Relaxed structures: MnTe2

Films of MnTe2 with (001) faces were cut to different thicknesses. Each has the bulk's composition, and bare surfaces. The in-plane lattice was held at the bulk's, and all atoms relaxed.

The (001) surface of MnTe2 (Fd-3m), 5.5 Å film, spin-polarized, relaxed in PBE:
12
Lattice="7.7196 0 0 0 7.7196 0 0 0 15.812" pbc="T T F"
Te 2.137 3.86 6.288
Te 5.582 3.86 6.288
Te 2.065 0 6.633
Te 5.655 0 6.633
Mn 3.86 1.863 6.913
Mn 3.86 5.857 6.913
Mn 1.863 3.86 8.899
Mn 5.857 3.86 8.899
Te 0 2.065 9.179
Te 0 5.655 9.179
Te 3.86 2.137 9.524
Te 3.86 5.582 9.524

The (001) surface of MnTe2 (Fd-3m), 8.2 Å film, spin-polarized, relaxed in PBE:
18
Lattice="7.7196 0 0 0 7.7196 0 0 0 18.5425" pbc="T T F"
Te 2.062 0 6.525
Te 5.658 0 6.525
Te 2.09 3.86 6.585
Te 5.629 3.86 6.585
Mn 3.86 1.85 6.859
Mn 3.86 5.869 6.859
Te 0 1.994 9.052
Te 0 5.725 9.052
Mn 1.93 3.86 9.271
Mn 5.79 3.86 9.271
Te 3.86 1.994 9.491
Te 3.86 5.725 9.491
Mn 0 1.85 11.684
Mn 0 5.869 11.684
Te 1.798 0 12.018
Te 5.922 0 12.018
Te 1.769 3.86 11.957
Te 5.95 3.86 11.957

The (001) surface of MnTe2 (Fd-3m), 10.9 Å film, spin-polarized, relaxed in PBE:
24
Lattice="7.7196 0 0 0 7.7196 0 0 0 21.273" pbc="T T F"
Te 2.07 0 6.468
Te 5.65 0 6.468
Te 2.06 3.86 6.594
Te 5.66 3.86 6.594
Mn 3.86 1.865 6.8
Mn 3.86 5.854 6.8
Te 0 1.991 9.29
Mn 1.931 3.86 9.29
Mn 5.789 3.86 9.29
Te 0 5.728 9.29
Te 3.86 1.991 9.428
Te 3.86 5.728 9.428
Te 1.868 0 11.845
Te 5.851 0 11.845
Mn 0 1.929 11.983
Te 1.869 3.86 11.983
Te 5.851 3.86 11.983
Mn 0 5.791 11.983
Mn 1.994 0 14.473
Mn 5.725 0 14.473
Te 0 1.8 14.679
Te 0 5.919 14.679
Te 3.86 1.79 14.805
Te 3.86 5.929 14.805
